Relaxed structures: Au

In pure Au, every Au atom was replaced by Ti, In or Ta. Each began in the structure of Au, and the atoms and the lattice relaxed within its symmetry.

Au (Im-3m), relaxed in PBEsol (GPAW):
{"group": "Im-3m", "cell": {"a": 3.262}, "sites": [["Au", "2a", 0, 0, 0]]}
